Relaxed structures: AsSb3STe2Se3

In AsSb3STe2Se3, one Sb atom in 9 (next to 2 S, 2 Se and 1 Te) was replaced by Si, Ti or Ge. All runs used one cell of 30 atoms, in which the atoms and the lattice relaxed.

AsSb3STe2Se3 (Cm), relaxed in PBEsol:
{"group": "Cm", "cell": {"a": 14.388, "b": 3.971, "c": 9.637, "beta": 97.71}, "sites": [["As", "2a", 0.2477, 0.5, 0.8216], ["S", "2a", 0.3411, 0.5, 0.3313], ["Sb", "2a", 0.0067, 0, 0.7846], ["Sb", "2a", 0.2406, 0, 0.1912], ["Sb", "2a", 0.4856, 0.5, 0.2112], ["Se", "2a", 0.1401, 0.5, 0.9962], ["Se", "2a", 0.1624, 0, 0.6653], ["Se", "2a", 0.4224, 0, 0.6308], ["Te", "2a", 0.0881, 0.5, 0.3838], ["Te", "2a", 0.3653, 0, 0.984]]}

Si substituting for Sb (next to 2 S, 2 Se and 1 Te) in AsSb3STe2Se3 (Cm), 1 in 9, relaxed in PBEsol:
30
Lattice="7.0679 -5.8893 -0.1518 -7.0679 -5.8893 0.1518 1.0977 0 -9.6438" pbc="T T T"
Te 2.927 -9.797 -9.58
Te 3.011 -5.889 -9.622
Te 2.927 -1.982 -9.58
Se -0.861 -9.846 -9.542
Se -0.88 -5.889 -9.542
Se -0.861 -1.932 -9.542
As 4.451 -7.828 -8.046
As 4.451 -3.95 -8.046
As -2.62 -5.889 -7.828
Sb 7.863 -5.889 -7.673
Sb 0.776 -7.85 -7.564
Sb 0.776 -3.929 -7.564
Se 5.483 -5.889 -6.507
Se -1.593 -7.827 -6.348
Se -1.593 -3.952 -6.348
Se 1.813 -9.805 -6.068
Se 1.835 -5.889 -6.095
Se 1.813 -1.973 -6.068
Te -0.86 -9.787 -3.703
Te -0.871 -5.889 -3.728
Te -0.86 -1.991 -3.703
S 2.715 -7.663 -3.177
S 2.715 -4.116 -3.177
S -4.48 -5.889 -3.045
Sb 0.465 -7.823 -2.094
Sb 0.465 -3.956 -2.094
Sb -6.714 -5.889 -1.907
Si 3.75 -5.889 -1.932
Sb -3.141 -7.917 -1.733
Sb -3.141 -3.862 -1.733

Ti substituting for Sb (next to 2 S, 2 Se and 1 Te) in AsSb3STe2Se3 (Cm), 1 in 9, spin-polarized, relaxed in PBEsol:
30
Lattice="7.1091 -5.87 -0.1026 -7.1091 -5.87 0.1026 1.0292 0 -9.5412" pbc="T T T"
Te 2.909 -9.778 -9.454
Se -0.94 -5.87 -9.503
Te 2.909 -1.962 -9.454
As 4.385 -7.787 -7.921
As 4.385 -3.953 -7.921
As -2.669 -5.87 -7.799
Sb 0.775 -7.824 -7.489
Sb 7.835 -5.87 -7.522
Sb 0.775 -3.916 -7.489
Se -1.639 -7.866 -6.374
Se 5.406 -5.87 -6.43
Se -1.639 -3.874 -6.374
Se 1.76 -5.87 -5.994
Se 1.701 -9.781 -5.933
Se 1.701 -1.959 -5.933
Te -0.844 -5.87 -3.667
Te -1.078 -9.914 -3.488
Te -1.078 -1.826 -3.488
S 2.733 -7.653 -3.097
S -4.469 -5.87 -3.14
S 2.733 -4.087 -3.097
Sb 0.453 -7.793 -1.976
Sb 0.453 -3.947 -1.976
Ti 4.064 -5.87 -1.916
Sb -3.18 -7.854 -1.83
Sb -6.633 -5.87 -1.801
Sb -3.18 -3.886 -1.83
Se -2.068 -9.921 -0.082
Te 1.951 -5.87 -0.053
Se -2.068 -1.819 -0.082

Ge substituting for Sb (next to 2 S, 2 Se and 1 Te) in AsSb3STe2Se3 (Cm), 1 in 9, relaxed in PBEsol:
30
Lattice="7.0742 -5.9037 -0.1611 -7.0742 -5.9037 0.1611 1.099 0 -9.6547" pbc="T T T"
Te 2.936 -9.837 -9.59
Te 2.977 -5.904 -9.631
Te 2.936 -1.97 -9.59
Se -0.866 -9.855 -9.54
Se -0.86 -5.904 -9.502
Se -0.866 -1.953 -9.54
As 4.441 -7.855 -8.052
As 4.441 -3.952 -8.052
As -2.607 -5.904 -7.822
Sb 7.851 -5.904 -7.703
Sb 0.775 -7.863 -7.564
Sb 0.775 -3.944 -7.564
Se 5.47 -5.904 -6.527
Se -1.595 -7.865 -6.35
Se -1.595 -3.943 -6.35
Se 1.804 -9.841 -6.081
Se 1.813 -5.904 -6.078
Se 1.804 -1.966 -6.081
Te -0.871 -9.82 -3.699
Te -0.835 -5.904 -3.712
Te -0.871 -1.987 -3.699
S 2.685 -7.831 -3.233
S 2.685 -3.977 -3.233
S -4.465 -5.904 -3.072
Sb 0.48 -7.865 -2.089
Sb 0.48 -3.943 -2.089
Sb -6.684 -5.904 -1.917
Ge 3.872 -5.904 -1.906
Sb -3.164 -7.926 -1.757
Sb -3.164 -3.881 -1.757
